Relaxed structures: Ru2GeSi

A uniaxial stress strained Ru2GeSi along [010]. Positive strain is tensile. The atoms and the rest of the lattice relaxed, so that the only stress is the imposed one.

Ru2GeSi (P21), +0.75% uniaxial strain along [010], relaxed in PBE:
{"group": "P2_1", "cell": {"a": 4.795, "b": 4.852, "c": 4.811, "beta": 91.07}, "sites": [["Ge", "2a", 0.3371, 0.6624, 0.911], ["Ru", "2a", 0.1254, 0.1284, 0.8738], ["Ru", "2a", 0.3702, 0.8748, 0.3837], ["Si", "2a", 0.161, 0.3344, 0.4173]]}

Ru2GeSi (P21), +1.5% uniaxial strain along [010], relaxed in PBE:
{"group": "P2_1", "cell": {"a": 4.784, "b": 4.889, "c": 4.797, "beta": 91.09}, "sites": [["Ge", "2a", 0.3383, 0.6639, 0.9109], ["Ru", "2a", 0.1245, 0.128, 0.8746], ["Ru", "2a", 0.3711, 0.8753, 0.3846], ["Si", "2a", 0.1598, 0.3327, 0.4171]]}

Ru2GeSi (P21), +1.5% uniaxial strain along [010], other dimensions held, relaxed in PBE:
{"group": "P2_1", "cell": {"a": 4.807, "b": 4.889, "c": 4.825, "beta": 91.05}, "sites": [["Ge", "2a", 0.3374, 0.6637, 0.9115], ["Ru", "2a", 0.1239, 0.1271, 0.873], ["Ru", "2a", 0.3717, 0.8761, 0.3832], ["Si", "2a", 0.1609, 0.3331, 0.4178]]}
